Relaxed structures: Ir7Rh3

Films of Ir7Rh3 with (010) faces were cut to different thicknesses. Each has the bulk's composition, and bare surfaces. The in-plane lattice was held at the bulk's, and all atoms relaxed.

The (010) surface of Ir7Rh3 (C2/m), 3.8 Å film, relaxed in r2SCAN:
20
Lattice="5.4141 0.0003 0 -2.6997 13.5426 0 0 0 14.9073" pbc="T T F"
Rh -1.349 6.771 6.302
Ir 1.358 6.771 6.389
Rh 1.371 3.983 6.462
Rh 1.345 9.56 6.462
Ir 4.043 3.937 6.551
Ir -1.327 9.606 6.551
Ir 1.35 1.294 6.799
Ir 4.065 1.322 6.802
Ir -1.349 12.221 6.802
Ir 1.365 12.249 6.799
Ir 0.001 5.449 8.106
Ir 2.715 5.478 8.109
Ir 0 8.065 8.109
Ir 2.715 8.094 8.106
Ir 0.023 2.834 8.357
Rh 2.694 2.789 8.446
Ir 2.693 10.709 8.357
Rh 0.021 10.754 8.446
Ir 2.708 0 8.518
Rh 0.001 0 8.605

The (010) surface of Ir7Rh3 (C2/m), 3.8 Å film, relaxed in PBEsol:
20
Lattice="5.3917 0.0004 0 -2.6883 13.4868 0 0 0 14.9073" pbc="T T F"
Rh -1.344 6.743 6.36
Ir 1.352 6.744 6.43
Rh 1.364 3.984 6.49
Rh 1.34 9.504 6.49
Ir 4.029 3.945 6.559
Ir -1.324 9.542 6.559
Ir 1.344 1.297 6.755
Ir 4.047 1.322 6.76
Ir -1.343 12.165 6.76
Ir 1.36 12.19 6.755
Ir 0.002 5.421 8.147
Ir 2.703 8.066 8.147
Ir 2.705 5.446 8.152
Ir 0 8.041 8.152
Ir 0.02 2.799 8.349
Ir 2.684 10.688 8.349
Rh 2.684 2.76 8.417
Rh 0.02 10.727 8.417
Rh 0.001 0 8.548
Ir 2.696 0 8.477

The (010) surface of Ir7Rh3 (C2/m), 5.7 Å film, relaxed in r2SCAN:
30
Lattice="5.4141 0.0003 0 -2.6997 13.5426 0 0 0 16.8143" pbc="T T F"
Ir 1.356 1.325 6.576
Ir 4.06 1.364 6.583
Ir 4.063 4.032 6.598
Rh 1.357 4.068 6.56
Rh -1.349 6.771 6.571
Ir 1.358 6.771 6.616
Ir -1.346 9.511 6.598
Rh 1.359 9.475 6.56
Ir -1.343 12.179 6.583
Ir 1.36 12.218 6.576
Rh 0.001 0 8.407
Ir 2.708 0 8.407
Ir 0.011 2.703 8.407
Rh 2.693 2.694 8.407
Ir 0.003 5.4 8.407
Ir 2.716 5.408 8.407
Ir 0 8.134 8.407
Ir 2.713 8.143 8.407
Rh 0.023 10.849 8.407
Ir 2.705 10.84 8.407
Ir 1.356 1.325 10.238
Ir 4.06 1.364 10.232
Ir 4.063 4.032 10.216
Rh -1.349 6.771 10.243
Ir 1.358 6.771 10.198
Ir -1.346 9.511 10.216
Ir -1.343 12.179 10.232
Ir 1.36 12.218 10.238
Rh 1.357 4.068 10.254
Rh 1.359 9.475 10.254

The (010) surface of Ir7Rh3 (C2/m), 5.7 Å film, relaxed in PBEsol:
30
Lattice="5.3917 0.0004 0 -2.6883 13.4868 0 0 0 16.8143" pbc="T T F"
Ir 1.35 1.324 6.581
Ir 4.043 1.357 6.587
Rh 1.352 4.048 6.569
Ir 4.045 4.019 6.601
Rh -1.343 6.743 6.579
Ir 1.353 6.744 6.616
Rh 1.353 9.439 6.569
Ir -1.34 9.468 6.601
Ir -1.338 12.13 6.587
Ir 1.355 12.163 6.581
Rh 0.001 0 8.407
Ir 2.697 0 8.407
Ir 0.01 2.693 8.407
Rh 2.685 2.684 8.407
Ir 0.004 5.381 8.407
Ir 2.704 5.387 8.407
Ir 0.001 8.1 8.407
Ir 2.701 8.107 8.407
Rh 0.02 10.803 8.407
Ir 2.695 10.794 8.407
Ir 1.35 1.324 10.233
Ir 4.043 1.357 10.228
Rh 1.352 4.048 10.245
Ir 4.045 4.019 10.213
Rh -1.343 6.743 10.235
Ir 1.353 6.744 10.198
Rh 1.353 9.439 10.245
Ir -1.34 9.468 10.213
Ir -1.338 12.13 10.228
Ir 1.355 12.163 10.233
